FeAgNi (I4mm)

FeAgNi was built from FeRhNi (I4mm) by replacing Rh by Ag.

Structure relaxed by PBEsol in our DFT code. Also run on that structure: MN15-L (VASP).

Computing times, on virtual CPUs of a shared AMD EPYC server
Method | k-points | One run
PBEsol (our DFT code) | 14×14×14 | 74 s on 1 CPU
MN15-L (VASP) | 14×14×14 | not given
PBEsol+DMFT (w2dynamics) | 20×20×20 | not given
One run is the wall time to compute the 3-atom cell from scratch, at fixed geometry with those k-points, plus any analysis of its bands, orbitals and charges, which differs between methods. DMFT's k-points and times are for primitive cells, which can have fewer atoms, and one run covers its bands and all the iterations of its loop.

The Fermi velocity is from interpolated bands, which at times puts it 10 to 20% too low. MN15-L is a nonseparable meta-GGA of the Minnesota family, fitted mostly to molecules. The density of states is a broadened average over interpolated bands, and can be 20% or more from the value at the Fermi level itself. Bulk FeAgNi was computed with parallel spins. At its relaxed geometry under PBEsol, the lower of two antiparallel starts ends within 15 meV per magnetic atom, so the true order is left open.

Property | PBEsol | MN15-L
Formation energy (eV/atom) | 0.213 | n/a
Spin moment per atom (μB) | 1.09 | 1.27
Volume per atom (Å³) | 12.85 | n/a
Bulk modulus (GPa) | 162 | n/a
Density of states at E_F (states/eV per atom) | 0.97 | 0.83
Shear modulus (GPa) | 61 | n/a
Debye temperature from elasticity (K) | 359 | n/a
Highest phonon at Γ (cm⁻¹) | 257 | n/a
Mean Fermi velocity (10⁵ m/s) | 3.0 | 3.5

It has no band gap in PBEsol, and the states at the Fermi level are mainly Fe d and Ni d. r2SCAN in our DFT code has no result, as it relaxes the parent to another structure. The hybrid HSE12s in our DFT code has no result, as it relaxes the parent to another structure. Dynamical mean-field theory (PBEsol+DMFT in w2dynamics; U = 6.6 eV and J = 0.82 eV on Fe d; U = 8.5 eV and J = 0.93 eV on Ni d) describes the paramagnet at 600 K. Such results depend on U and J. The paramagnet is a bad metal, in which d electrons of Fe scatter too strongly to form quasiparticles, so it has no mass enhancement. It has unscreened d moments of up to 2.4 μB.

At 0 K, PBEsol finds no imaginary vibration at the zone centre. In PBEsol it is unstable against its elements.

The crystal is tetragonal (I4mm). Its primitive cell in extended XYZ format, in Å:
3
Lattice="0 -2.6541 0 -2.6541 0 0 1.327 -1.327 -5.4745" pbc="T T T"
Fe 0 -2.654 -0.102
Ni -1.327 -1.327 -1.626
Ag 0 -2.654 -3.571